Dy2MnCu6Zn3 (P2/m)

The starting structure is that of Ce2Cu7Zn3 (P2/m), with Ce replaced by Dy, and the Cu on one of its sites replaced by Mn.

Method
VASP relaxed the atoms and the lattice in PBE, with PBE PAW potentials (Mn_pv, Cu, Zn, Dy_3), a 520 eV cutoff, Gaussian smearing of 0.1 eV and 5×6×3 k-points along the computed cell's own vectors. The spins are collinear and spin–orbit coupling is left out, so no moment has an orbital part. An atom's moment is the part within a sphere round it, so the atoms' moments needn't add up to the cell's. In a test, such moments on V to Ni lay typically 0.2 to 0.4 μB from measured ordered moments. In a test, a search of spin orders like the one below ended with antiparallel spins for three in four known antiferromagnets, and with parallel ones for seven in eight ferromagnets.

Computing times, on virtual CPUs of a shared Intel Xeon server
Method | k-points | Work | Runs | Total CPU time
PBE (VASP) | 5×6×3 | 1 cell of 12 atoms, relaxed | 6 | 8.6 h
A total includes any relaxation, mostly from another method's geometry, and further runs for band edges, spin states, other properties or references, whose cells and meshes can differ.

The 4f electrons of Dy are frozen in the core, as in Dy³⁺, so no computed moment includes theirs. By Hund's rules the free ion has 10 μB, from spin and orbit together, and a crystal's field can lower that. The PBE formation energy is against the pure elements, each relaxed by the same method, and has no fitted corrections. In a test on known compounds, such values lay typically 0.05 eV per atom from measured enthalpies, and over 0.18 in one case of ten. It doesn't show whether the crystal is stable against other compounds.

Structure
The crystal is monoclinic (P2/m). Its 12-atom cell in POSCAR format:
Dy2MnCu6Zn3
1.0
5.0918 0 0.0094
0 4.1868 0
-0.0378 0 8.9062
Mn Cu Zn Dy
1 6 3 2
Direct
0 0.5 0.5
0.5 0.5 0.5
0.5 0.5 0
0.747 0 0.0794
0.2467 0 0.5816
0.253 0 0.9206
0.7533 0 0.4184
0.7392 0.5 0.2494
0.2608 0.5 0.7506
0 0.5 0
0.7484 0 0.7479
0.2516 0 0.2521

Spin moments in μB, without the 4f electrons of Dy, in the same order of atoms:
PBE: 3.39 0.02 0.00 0.00 0.04 0.00 0.04 −0.02 −0.02 0.00 −0.07 −0.07

Results
Net spin moment of the 12-atom cell, without the 4f electrons of Dy: PBE gives 3.37 μB
Formation energy: PBE gives −0.211 eV/atom
Volume: PBE gives 15.82 Å³ per atom

In PBE the state given has parallel spins, and no gap or one of under 0.1 eV. Its spins started with sizes of 4 μB on Mn. The crystal was first relaxed from a start with parallel spins, and two other patterns of signs were then tried at that geometry. The first state is the one given. The nearest other had antiparallel spins that cancel, and lay within 1 meV per atom of Mn of it, above or below. So small a difference leaves the true order open. The relaxation kept the symmetry of the atoms and their starting spins. Any distortions of under 0.02 Å were then averaged out.